Relaxed structures: RbNaO8Br2

In RbNaO8Br2, every Na atom was replaced by Li or K. Each began in the structure of RbNaO8Br2, and the atoms and the lattice relaxed within its symmetry.

RbNaO8Br2 (R3m), unstable to distortion according to a learned potential, relaxed in PBE+D3(BJ) (VASP):
{"group": "R3m", "cell": {"a": 5.711, "c": 26.823}, "sites": [["Br", "3a", 0, 0, 0.249], ["Br", "3a", 0, 0, 0.7427], ["Na", "3a", 0, 0, 0.0317], ["O", "3a", 0, 0, 0.187], ["O", "3a", 0, 0, 0.6818], ["O", "9b", 0.0182, 0.5091, 0.9357], ["O", "9b", 0.0182, 0.5091, 0.4305], ["Rb", "3a", 0, 0, 0.509]]}
